Pb5Ge3O8 (Cm)

This crystal was built from Sn5Ge3O8 (Cm; itself made from SnO by substitution) by replacing Sn by Pb.

Structure relaxed by rev-vdW-DF2 in the program VASP. Also run on that structure: the hybrid PBE0@PBE (GPAW).

Computing times, on virtual CPUs of a shared server
Method | k-points | One run
rev-vdW-DF2 (VASP) | 9×9×1 | not given
PBE0@PBE (GPAW) | 4×4×1 | 3.9 min on 6 CPUs
One run is the wall time to compute the 16-atom cell from scratch, at fixed geometry with those k-points, plus any analysis of its bands, orbitals and charges, which differs between methods.

A machine-learned potential finds that this structure, once disturbed, distorts and gains at least 9 meV per atom. The PBE0@PBE k-mesh misses a band edge, which was reached by a step of 0.50 eV along the rev-vdW-DF2 bands. Spin-orbit coupling is left out of the properties listed below, though the crystal holds Pb. In rev-vdW-DF2, the conduction edge lies off the points of symmetry and was only roughly located, which at times puts the electron mass 10% or more off.

data_Pb5Ge3O8
_symmetry_space_group_name_H-M 'Cm'
_symmetry_Int_Tables_number 8
_cell_length_a 4.991
_cell_length_b 4.877
_cell_length_c 23.327
_cell_angle_alpha 90
_cell_angle_beta 90.97
_cell_angle_gamma 90
loop_
_atom_site_label
_atom_site_fract_x
_atom_site_fract_y
_atom_site_fract_z
O1 0.6193 0 0.9762
O2 0.484 0 0.7344
O3 0.1603 0 0.9108
O4 0.9787 0 0.6621
O5 0.469 0 0.4722
O6 0.5235 0 0.2198
O7 0.9641 0 0.4002
O8 0.9433 0 0.1578
Ge1 0.5307 0 0.8941
Ge2 0.9069 0 0.2405
Ge3 0.5619 0 0.1385
Pb1 0.0769 0 0.0044
Pb2 0.9602 0 0.7595
Pb3 0.449 0 0.6386
Pb4 0.942 0 0.4975
Pb5 0.4302 0 0.3764

Band gap (eV): rev-vdW-DF2 gives 0.76, PBE0@PBE gives 2.46
Formation energy (eV/atom): rev-vdW-DF2 gives −1.191
Volume per atom (Å³): rev-vdW-DF2 gives 17.74
Harmonic-mean electron mass (m_e): rev-vdW-DF2 gives 0.620

In rev-vdW-DF2 the gap is nearly direct; the valence edge is mainly O p. Local-orbital LDA in the program CP2K disagrees on the volume per atom, giving 16.42 Å³.